Relaxed structures: TiCoCu2

In TiCoCu2, every Ti atom was replaced by Al or Mo. Each began in the structure of TiCoCu2, and the atoms and the lattice relaxed within its symmetry.

MoCoCu2 (P4mm), held on the lattice of TiCoCu2, spin-polarized, relaxed in PBEsol:
{"group": "P4mm", "cell": {"a": 3.037, "c": 5.245}, "sites": [["Co", "1a", 0, 0, 0.3792], ["Cu", "1a", 0, 0, 0.8973], ["Cu", "1b", 0.5, 0.5, 0.1178], ["Mo", "1b", 0.5, 0.5, 0.6056]]}
